Magnetic moments of NaLiMn2O4 (Imma)

The starting structure is that of LiTiO2 (Imma), with Ti replaced by Mn, and the Li on one of its sites replaced by Na.

VASP relaxed the atoms and the lattice in PBE+U, with PBE PAW potentials (Li_sv, O, Na_pv, Mn_pv), a 520 eV cutoff, Gaussian smearing of 0.05 eV, U = 3.9 eV on Mn d and 5×5×5 k-points along the computed cell's own vectors. r2SCAN was run once at that geometry, with no U, from the same starting spins. The spins are collinear and spin–orbit coupling is left out, so no moment has an orbital part. An atom's moment is the part within a sphere round it, so the atoms' moments needn't add up to the cell's. In a test, such moments on V to Ni lay typically 0.2 to 0.4 μB from measured ordered moments. In a test, a search of spin orders like the one below ended with antiparallel spins for three in four known antiferromagnets, and with parallel ones for seven in eight ferromagnets.

Computing times, on virtual CPUs of a shared Intel Xeon server
Method | k-points | Work | Runs | Total CPU time
PBE+U (VASP) | 5×5×5 | 1 cell of 16 atoms, relaxed | 7 | 78 min
r2SCAN (VASP) | 5×5×5 | 1 cell of 16 atoms, fixed geometry | 1 | 25 min
A total includes any relaxation, mostly from another method's geometry, and further runs for band edges, spin states, other properties or references, whose cells and meshes can differ.

A machine-learned potential finds that the relaxed structure, once disturbed, distorts and gains about 14 meV per atom or more. In a metal, r2SCAN tends to overstate moments. The PBE+U formation energy is against the pure elements, each relaxed by the same method but with no U on Mn. It includes the fitted corrections of Wang et al. (2021) that the Materials Project uses: −0.687 eV for each O and −1.668 eV for each Mn. In a test on known compounds, such values lay typically 0.05 eV per atom from measured enthalpies, and over 0.18 in one case of ten. It doesn't show whether the crystal is stable against other compounds.

The crystal is orthorhombic, Imma (No. 74), with a = 6.115 Å, b = 8.665 Å, c = 6.165 Å. These and the sites are of the conventional cell, and the computed one has 16 atoms.

Element | Site | Position | Spin moment in PBE+U (μB) | Spin moment in r2SCAN (μB)
Li | 4d | 1/4, 1/4, 3/4 | 0.00 | 0.00
O | 4e | 0, 1/4, 0.4462 | −0.06 | 0.00
O | 8g | 1/4, 0.0187, 1/4 | −0.10 | −0.02
O | 4e | 0, 3/4, 0.0160 | −0.04 | 0.06
Na | 4b | 0, 0, 1/2 | 0.00 | 0.00
Mn | 4a | 0, 0, 0 | 4.28 | 4.12
Mn | 4c | 1/4, 1/4, 1/4 | 3.79 | 3.58

Net spin moment of the 16-atom cell: PBE+U gives 16.00 μB, r2SCAN gives 15.99 μB
Formation energy: PBE+U gives −1.936 eV/atom
Volume: PBE+U gives 10.21 Å³ per atom

In PBE+U the state given has parallel spins, and no gap or one of under 0.1 eV. Its spins started with sizes of 5 μB on Mn. The crystal was first relaxed from a start with parallel spins, and two other patterns of signs were then tried at that geometry. The first state is the one given. The nearest other had antiparallel spins that don't cancel, with a net moment of 0.88 μB for this cell, and lay 12 meV per atom of Mn above it. An order that wasn't tried may lie lower. The relaxation kept the symmetry of the atoms and their starting spins. Any distortions of under 0.02 Å were then averaged out.